Crystal record: SrNi4P2 (Cmmm)

The starting structure is a calculated one from the Alexandria database (agm005857444).

Method
Structure relaxed by r2SCAN in our DFT code. Also run on that structure: the hybrid HSE06 (our DFT code). Relaxed separately: PBEsol (our DFT code) and the machine-learned potential PET-OMat-S.

Computing times, on virtual CPUs of a shared Intel Xeon server
Method | k-points | One run
r2SCAN (our DFT code) | 10×10×10 | 3.6 min on 1 CPU
r2SCAN (VASP) | 10×10×10 | not given
PBEsol (our DFT code) | 10×10×10 | 2.7 min on 1 CPU
r2SCAN+rVV10 (our DFT code) | 10×10×10 | 3.1 min on 1 CPU
HSE06 (our DFT code) | 10×10×10 | 1.8 min on 16 CPUs
PET-OMat-S | n/a | under 1 s on 1 CPU
One run is the wall time to compute the 7-atom cell from scratch, at fixed geometry with those k-points, plus any analysis of its bands, orbitals and charges, which differs between methods.

The properties listed below are for a state with no moment on Ni. The formation energy's elemental references include orthorhombic P. HSE06 tends to make a metal's bands too wide and its moments too large, so a GGA is often nearer to measurement. The density of states is a broadened average over interpolated bands, and can be 20% or more from the value at the Fermi level itself.

Structure
data_SrNi4P2
_symmetry_space_group_name_H-M 'Cmmm'
_symmetry_Int_Tables_number 65
_cell_length_a 3.886
_cell_length_b 13.842
_cell_length_c 3.885
_cell_angle_alpha 90
_cell_angle_beta 90
_cell_angle_gamma 90
loop_
_atom_site_label
_atom_site_fract_x
_atom_site_fract_y
_atom_site_fract_z
P1 0 0.3766 0.5
Ni1 0 0.3068 0
Ni2 0 0.1938 0.5
Sr1 0 0 0

Properties
Property | r2SCAN | HSE06 | PBEsol | PET-OMat-S
Formation energy (eV/atom) | −0.636 | n/a | −0.642 | −0.602
Volume per atom (Å³) | 14.93 | n/a | 14.48 | 15.06
Bulk modulus (GPa) | n/a | n/a | 89 | 86
Density of states at E_F (states/eV per atom) | 0.80 | 0.49 | 0.83 | n/a
Shear modulus (GPa) | n/a | n/a | 39 | 37
Debye temperature from elasticity (K) | n/a | n/a | 339 | 334
Highest phonon at Γ (cm⁻¹) | n/a | n/a | 408 | 391

It has no band gap in r2SCAN, and the states at the Fermi level are mainly Ni d. It has none in HSE06 either.

Stability
At 0 K, PBEsol finds no imaginary vibration at the zone centre.